Relaxed structures: Nb3CP2

In Nb3CP2, one P atom in 8 was replaced by As or Se. All runs used one cell of 24 atoms, in which the atoms and the lattice relaxed.

As substituting for P in Nb3CP2 (R32), 1 in 8, relaxed in PBEsol:
{"group": "R3", "cell": {"a": 11.255, "c": 9.434}, "sites": [["As", "3a", 0, 0, 0.319], ["C", "3a", 0, 0, 0.6667], ["C", "9b", 0.0013, 0.5003, 0.6664], ["Nb", "9b", 0.0018, 0.1842, 0.1629], ["Nb", "9b", 0.0125, 0.1664, 0.8334], ["Nb", "9b", 0.0131, 0.6672, 0.834], ["Nb", "9b", 0.168, 0.0128, 0.5028], ["P", "3a", 0, 0, 0.0124], ["P", "9b", 0.0004, 0.5009, 0.3215], ["P", "9b", 0.001, 0.5006, 0.0129]]}

Se substituting for P in Nb3CP2 (R32), 1 in 8, relaxed in PBEsol:
{"group": "R3", "cell": {"a": 11.235, "c": 9.464}, "sites": [["C", "3a", 0, 0, 0.8326], ["C", "9b", 0.0013, 0.5001, 0.8337], ["Nb", "9b", 0.0026, 0.1837, 0.329], ["Nb", "9b", 0.0124, 0.1674, 0.9998], ["Nb", "9b", 0.0126, 0.6674, 0.0008], ["Nb", "9b", 0.1687, 0.0123, 0.67], ["P", "3a", 0, 0, 0.1763], ["P", "9b", 0.001, 0.5007, 0.1786], ["P", "9b", 0.1659, 0.8322, 0.8223], ["Se", "3a", 0, 0, 0.4885]]}
